Relaxed structures: Zr4GaSiC2

Biaxial strain was applied to Zr4GaSiC2 in the (10-10) plane. Positive strain is tensile. Indices refer to the conventional cell of the ordered crystal (P-6m2). The atoms and the rest of the lattice relaxed, so that the only stress is the imposed one.

Zr4GaSiC2 (P-6m2), relaxed in r2SCAN (VASP):
{"group": "P-6m2", "cell": {"a": 3.333, "c": 13.813}, "sites": [["C", "2h", "1/3", "2/3", 0.2542], ["Ga", "1e", "2/3", "1/3", 0], ["Si", "1b", 0, 0, 0.5], ["Zr", "2g", 0, 0, 0.1631], ["Zr", "2i", "2/3", "1/3", 0.3477]]}

Zr4GaSiC2 (P-6m2), -1.2% biaxial strain in the (10-10) plane, relaxed in r2SCAN (VASP):
{"group": "Amm2", "cell": {"a": 13.647, "b": 3.293, "c": 5.817}, "sites": [["C", "4c", 0.2538, 0, 0.6666], ["Ga", "2a", 0, 0, 0.0045], ["Si", "2b", 0.5, 0, 0.3293], ["Zr", "4c", 0.162, 0, 0.3335], ["Zr", "4c", 0.348, 0, 0.9997]]}

Zr4GaSiC2 (P-6m2), -1.2% biaxial strain in the (10-10) plane, relaxed in PBEsol (VASP):
{"group": "Amm2", "cell": {"a": 13.617, "b": 3.257, "c": 5.755}, "sites": [["C", "4c", 0.2538, 0, 0.6666], ["Ga", "2a", 0, 0, 0.0048], ["Si", "2b", 0.5, 0, 0.3289], ["Zr", "4c", 0.1624, 0, 0.3338], ["Zr", "4c", 0.3477, 0, 0.9994]]}

Zr4GaSiC2 (P-6m2), +1.2% biaxial strain in the (10-10) plane, relaxed in r2SCAN (VASP):
{"group": "Amm2", "cell": {"a": 13.979, "b": 3.373, "c": 5.732}, "sites": [["C", "4c", 0.2545, 0, 0.3333], ["Ga", "2a", 0, 0, 0.0038], ["Si", "2b", 0.5, 0, 0.663], ["Zr", "4c", 0.1644, 0, 0.6668], ["Zr", "4c", 0.3474, 0, 0.9998]]}

Zr4GaSiC2 (P-6m2), +1.2% biaxial strain in the (10-10) plane, relaxed in PBEsol (VASP):
{"group": "Amm2", "cell": {"a": 13.947, "b": 3.336, "c": 5.667}, "sites": [["C", "4c", 0.2545, 0, 0.3333], ["Ga", "2a", 0, 0, 0.0043], ["Si", "2b", 0.5, 0, 0.6625], ["Zr", "4c", 0.1647, 0, 0.6672], ["Zr", "4c", 0.3471, 0, 0.9995]]}

Zr4GaSiC2 (P-6m2), +2.4% biaxial strain in the (10-10) plane, relaxed in r2SCAN (VASP):
{"group": "Amm2", "cell": {"a": 14.145, "b": 3.413, "c": 5.695}, "sites": [["C", "4c", 0.2549, 0, 0.6666], ["Ga", "2a", 0, 0, 0.9938], ["Si", "2b", 0.5, 0, 0.3401], ["Zr", "4c", 0.1656, 0, 0.3329], ["Zr", "4c", 0.347, 0, 0.0003]]}

Zr4GaSiC2 (P-6m2), +2.4% biaxial strain in the (10-10) plane, relaxed in PBEsol (VASP):
{"group": "Amm2", "cell": {"a": 14.113, "b": 3.375, "c": 5.628}, "sites": [["C", "4c", 0.2549, 0, 0.3333], ["Ga", "2a", 0, 0, 0.0079], ["Si", "2b", 0.5, 0, 0.6588], ["Zr", "4c", 0.1659, 0, 0.6677], ["Zr", "4c", 0.3468, 0, 0.9991]]}

Zr4GaSiC2 (P-6m2), +2.4% biaxial strain in the (10-10) plane, other dimensions held, relaxed in r2SCAN (VASP):
{"group": "Amm2", "cell": {"a": 14.145, "b": 3.413, "c": 5.774}, "sites": [["C", "4c", 0.2551, 0, 0.6667], ["Ga", "2a", 0, 0, 0.9961], ["Si", "2b", 0.5, 0, 0.3374], ["Zr", "4c", 0.166, 0, 0.3332], ["Zr", "4c", 0.347, 0, 0]]}

Zr4GaSiC2 (P-6m2), +2.4% biaxial strain in the (10-10) plane, other dimensions held, relaxed in PBEsol (VASP):
{"group": "Amm2", "cell": {"a": 14.113, "b": 3.375, "c": 5.709}, "sites": [["C", "4c", 0.2551, 0, 0.3333], ["Ga", "2a", 0, 0, 0.0046], ["Si", "2b", 0.5, 0, 0.6621], ["Zr", "4c", 0.1664, 0, 0.6672], ["Zr", "4c", 0.3467, 0, 0.9996]]}
